Relaxed structures: Si4GeC3

The amount of H in Si4GeC3 was varied, by putting it in place of one C atom in cells of 32 and 16 atoms. In each cell the atoms and the lattice relaxed.

H substituting for C in Si4GeC3 (P-43m), 8.33% H, relaxed in PBEsol (GPAW):
{"group": "Fmm2", "cell": {"a": 12.816, "b": 12.876, "c": 9.799}, "sites": [["C", "4a", 0, 0, 0.5028], ["C", "8b", 0.25, 0.25, 0.0016], ["C", "16e", 0.1273, 0.1282, 0.2707], ["C", "16e", 0.1292, 0.1275, 0.7344], ["Ge", "8c", 0, 0.2228, 0.006], ["Ge", "8d", 0.2177, 0, 0.0051], ["H", "4a", 0, 0, 0.8912], ["Si", "8c", 0, 0.1189, 0.8212], ["Si", "8c", 0, 0.124, 0.3797], ["Si", "8d", 0.0965, 0, 0.1778], ["Si", "8d", 0.1249, 0, 0.6247], ["Si", "16e", 0.141, 0.2432, 0.1379], ["Si", "16e", 0.2451, 0.1381, 0.869]]}

H substituting for C in Si4GeC3 (P-43m), 16.7% H, relaxed in PBEsol (GPAW):
16
Lattice="-4.578 0.0001 -4.578 4.5439 -4.9969 0.0341 -4.5438 -4.9968 -0.0341" pbc="T T T"
Si -4.557 -5.276 -4.533
Si -2.435 -7.317 -4.431
Si 0.044 -4.995 -4.441
Si -2.549 -2.178 -4.317
C -3.445 -8.683 -3.421
C -5.735 -6.185 -3.402
C -1.155 -6.185 -3.44
H -3.445 -4.668 -3.421
Si -4.342 -2.178 -2.524
Si -4.455 -7.317 -2.41
Si -2.333 -5.276 -2.308
Si 2.153 -4.996 -2.332
Ge -1.156 -8.569 -1.132
C -3.464 -6.185 -1.131
C 1.152 -6.185 -1.132
Ge -1.156 -3.695 -1.131
